Relaxed structures: IrPdNi2Si2Ge2

Biaxial strain was applied to IrPdNi2Si2Ge2 in the (001) plane. Positive strain is tensile. Indices refer to the conventional cell of the ordered crystal (Pm). The atoms and the rest of the lattice relaxed, so that the only stress is the imposed one.

IrPdNi2Si2Ge2 (Pm), -1.5% biaxial strain in the (001) plane, relaxed in PBEsol:
{"group": "Pm", "cell": {"a": 5.247, "b": 3.405, "c": 6.087, "beta": 90.24}, "sites": [["Ge", "1a", 0.2016, 0, 0.5729], ["Ge", "1a", 0.6632, 0, 0.9201], ["Ir", "1a", 0.0032, 0, 0.1988], ["Ni", "1a", 0.5099, 0, 0.3025], ["Ni", "1b", 0.4992, 0.5, 0.686], ["Pd", "1b", 0, 0.5, 0.8075], ["Si", "1b", 0.3181, 0.5, 0.0911], ["Si", "1b", 0.8047, 0.5, 0.4211]]}

IrPdNi2Si2Ge2 (Pm), -0.75% biaxial strain in the (001) plane, relaxed in PBEsol:
{"group": "Pm", "cell": {"a": 5.287, "b": 3.431, "c": 6.038, "beta": 90.2}, "sites": [["Ge", "1a", 0.2015, 0, 0.5745], ["Ge", "1a", 0.6637, 0, 0.9187], ["Ir", "1a", 0.0032, 0, 0.1984], ["Ni", "1a", 0.51, 0, 0.303], ["Ni", "1b", 0.499, 0.5, 0.6854], ["Pd", "1b", 0.9996, 0.5, 0.8078], ["Si", "1b", 0.3176, 0.5, 0.0925], ["Si", "1b", 0.8053, 0.5, 0.4196]]}

IrPdNi2Si2Ge2 (Pm), +0.75% biaxial strain in the (001) plane, relaxed in PBEsol:
{"group": "Pm", "cell": {"a": 5.367, "b": 3.483, "c": 5.943, "beta": 90.12}, "sites": [["Ge", "1a", 0.2018, 0, 0.5781], ["Ge", "1a", 0.665, 0, 0.9157], ["Ir", "1a", 0.0027, 0, 0.1982], ["Ni", "1a", 0.5098, 0, 0.3035], ["Ni", "1b", 0.4988, 0.5, 0.6842], ["Pd", "1b", 0.9991, 0.5, 0.8086], ["Si", "1b", 0.3166, 0.5, 0.0952], ["Si", "1b", 0.8061, 0.5, 0.4166]]}

IrPdNi2Si2Ge2 (Pm), +1.5% biaxial strain in the (001) plane, relaxed in PBEsol:
{"group": "Pm", "cell": {"a": 5.407, "b": 3.509, "c": 5.897, "beta": 90.09}, "sites": [["Ge", "1a", 0.2021, 0, 0.58], ["Ge", "1a", 0.6657, 0, 0.9141], ["Ir", "1a", 0.0024, 0, 0.1983], ["Ni", "1a", 0.5096, 0, 0.3036], ["Ni", "1b", 0.4988, 0.5, 0.6834], ["Pd", "1b", 0.9989, 0.5, 0.8091], ["Si", "1b", 0.3162, 0.5, 0.0965], ["Si", "1b", 0.8063, 0.5, 0.4151]]}

IrPdNi2Si2Ge2 (Pm), +1.5% biaxial strain in the (001) plane, other dimensions held, relaxed in PBEsol:
{"group": "Pm", "cell": {"a": 5.407, "b": 3.509, "c": 5.99, "beta": 90.15}, "sites": [["Ge", "1a", 0.2029, 0, 0.578], ["Ge", "1a", 0.6666, 0, 0.916], ["Ir", "1a", 0.0015, 0, 0.1992], ["Ni", "1a", 0.5085, 0, 0.302], ["Ni", "1b", 0.5005, 0.5, 0.6843], ["Pd", "1b", 0.0005, 0.5, 0.8084], ["Si", "1b", 0.3138, 0.5, 0.0961], ["Si", "1b", 0.8058, 0.5, 0.4161]]}
